Relaxed structures: Co3NiCu2

Biaxial strain was applied to Co3NiCu2 in the (001) plane. Positive strain is tensile. The atoms and the rest of the lattice relaxed, so that the only stress is the imposed one.

Co3NiCu2 (P4mm), -0.5% biaxial strain in the (001) plane, spin-polarized, relaxed in PBEsol (VASP):
{"group": "P4mm", "cell": {"a": 2.446, "c": 10.689}, "sites": [["Co", "1a", 0, 0, 0.6657], ["Co", "1a", 0, 0, 0.9922], ["Co", "1b", 0.5, 0.5, 0.5094], ["Cu", "1a", 0, 0, 0.3376], ["Cu", "1b", 0.5, 0.5, 0.1638], ["Ni", "1b", 0.5, 0.5, 0.8314]]}

Co3NiCu2 (P4mm), -0.5% biaxial strain in the (001) plane, spin-polarized, relaxed in r2SCAN (VASP):
{"group": "P4mm", "cell": {"a": 2.461, "c": 10.894}, "sites": [["Co", "1a", 0, 0, 0.6671], ["Co", "1a", 0, 0, 0.9936], ["Co", "1b", 0.5, 0.5, 0.5082], ["Cu", "1a", 0, 0, 0.3365], ["Cu", "1b", 0.5, 0.5, 0.1656], ["Ni", "1b", 0.5, 0.5, 0.8291]]}

Co3NiCu2 (P4mm), +0.5% biaxial strain in the (001) plane, spin-polarized, relaxed in PBEsol (VASP):
{"group": "P4mm", "cell": {"a": 2.471, "c": 10.552}, "sites": [["Co", "1a", 0, 0, 0.6649], ["Co", "1a", 0, 0, 0.9922], ["Co", "1b", 0.5, 0.5, 0.5097], ["Cu", "1a", 0, 0, 0.3377], ["Cu", "1b", 0.5, 0.5, 0.1639], ["Ni", "1b", 0.5, 0.5, 0.8314]]}

Co3NiCu2 (P4mm), +0.5% biaxial strain in the (001) plane, spin-polarized, relaxed in r2SCAN (VASP):
{"group": "P4mm", "cell": {"a": 2.486, "c": 10.766}, "sites": [["Co", "1a", 0, 0, 0.6668], ["Co", "1a", 0, 0, 0.9939], ["Co", "1b", 0.5, 0.5, 0.5079], ["Cu", "1a", 0, 0, 0.3364], ["Cu", "1b", 0.5, 0.5, 0.1658], ["Ni", "1b", 0.5, 0.5, 0.8292]]}

Co3NiCu2 (P4mm), +1% biaxial strain in the (001) plane, spin-polarized, relaxed in PBEsol (VASP):
{"group": "P4mm", "cell": {"a": 2.483, "c": 10.483}, "sites": [["Co", "1a", 0, 0, 0.6646], ["Co", "1a", 0, 0, 0.9923], ["Co", "1b", 0.5, 0.5, 0.5099], ["Cu", "1a", 0, 0, 0.3377], ["Cu", "1b", 0.5, 0.5, 0.164], ["Ni", "1b", 0.5, 0.5, 0.8315]]}

Co3NiCu2 (P4mm), +1% biaxial strain in the (001) plane, spin-polarized, relaxed in r2SCAN (VASP):
{"group": "P4mm", "cell": {"a": 2.498, "c": 10.701}, "sites": [["Co", "1a", 0, 0, 0.6667], ["Co", "1a", 0, 0, 0.994], ["Co", "1b", 0.5, 0.5, 0.5078], ["Cu", "1a", 0, 0, 0.3364], ["Cu", "1b", 0.5, 0.5, 0.1659], ["Ni", "1b", 0.5, 0.5, 0.8293]]}

Co3NiCu2 (P4mm), +1% biaxial strain in the (001) plane, other dimensions held, spin-polarized, relaxed in PBEsol (VASP):
{"group": "P4mm", "cell": {"a": 2.483, "c": 10.62}, "sites": [["Co", "1a", 0, 0, 0.6649], ["Co", "1a", 0, 0, 0.9918], ["Co", "1b", 0.5, 0.5, 0.5103], ["Cu", "1a", 0, 0, 0.338], ["Cu", "1b", 0.5, 0.5, 0.1637], ["Ni", "1b", 0.5, 0.5, 0.8313]]}

Co3NiCu2 (P4mm), +1% biaxial strain in the (001) plane, other dimensions held, spin-polarized, relaxed in r2SCAN (VASP):
{"group": "P4mm", "cell": {"a": 2.498, "c": 10.83}, "sites": [["Co", "1a", 0, 0, 0.667], ["Co", "1a", 0, 0, 0.9936], ["Co", "1b", 0.5, 0.5, 0.5082], ["Cu", "1a", 0, 0, 0.3366], ["Cu", "1b", 0.5, 0.5, 0.1657], ["Ni", "1b", 0.5, 0.5, 0.829]]}
